Orthorhombic PbGe5 from first principles

PbGe5 was modelled from SnGe5 (Imm2; itself made from Ge by substitution) by replacing Sn by Pb.

Method
The geometry is from r2SCAN (our DFT code, 500 eV cutoff) under symmetry constraints. Values from the hybrid HSE06 (our DFT code), PBEsol (our DFT code) and the machine-learned potential SevenNet-0 follow a separate relaxation.

Computing times, on virtual CPUs of a shared AMD EPYC server
Method | k-points | One run
r2SCAN (our DFT code) | 9×9×9 | 1.9 min on 1 CPU
PBEsol (our DFT code) | 9×9×9 | 76 s on 1 CPU
OFR2 (VASP) | 9×9×9 | not given
rSCAN (VASP) | 9×9×9 | not given
HSE06 (our DFT code) | 9×9×9 | 67 s on 16 CPUs
HSEsol (our DFT code) | 9×9×9 | 1.8 min on 12 CPUs
SevenNet-0 | n/a | under 1 s on 1 CPU
One run is the wall time to compute the 6-atom cell from scratch, at fixed geometry with those k-points, plus any analysis of its bands, orbitals and charges, which differs between methods.

HSE06 tends to make a metal's bands too wide and its moments too large, so a GGA is often nearer to measurement. The density of states is a broadened average over interpolated bands, and can be 20% or more from the value at the Fermi level itself.

Structure
The crystal is orthorhombic (Imm2). Its primitive cell in fractional coordinates:
a, b, c = 4.147, 5.923, 7.213 Å; α, β, γ = 65.76°, 106.71°, 90°
Ge 0.1691 0.8303 0.3383
Ge 0 0.7856 0
Ge 0.3214 0.4122 0.6428
Ge 0.8309 0.1686 0.6617
Ge 0.6786 0.055 0.3572
Pb 0.5 0.4983 0

Stability
At 0 K, r2SCAN finds no imaginary vibration at the zone centre. In r2SCAN it is unstable against its elements.

Properties
Property | Method and value
Formation energy (eV/atom) | r2SCAN gives 0.108, HSE06 gives 0.121, PBEsol gives 0.121, SevenNet-0 gives 0.096
Volume per atom (Å³) | r2SCAN gives 25.55, HSE06 gives 25.56, PBEsol gives 25.49, SevenNet-0 gives 27.28
Bulk modulus (GPa) | HSE06 gives 59, PBEsol gives 56, SevenNet-0 gives 44
Density of states at E_F (states/eV per atom) | r2SCAN gives 0.05, HSE06 gives 0.02, PBEsol gives 0.09
Shear modulus (GPa) | HSE06 gives 42, PBEsol gives 33, SevenNet-0 gives 11
Debye temperature from elasticity (K) | HSE06 gives 293, PBEsol gives 261, SevenNet-0 gives 153
Highest phonon at Γ (cm⁻¹) | r2SCAN gives 277, HSE06 gives 285, PBEsol gives 270, SevenNet-0 gives 213

It has no band gap in r2SCAN. It has none in HSE06 either.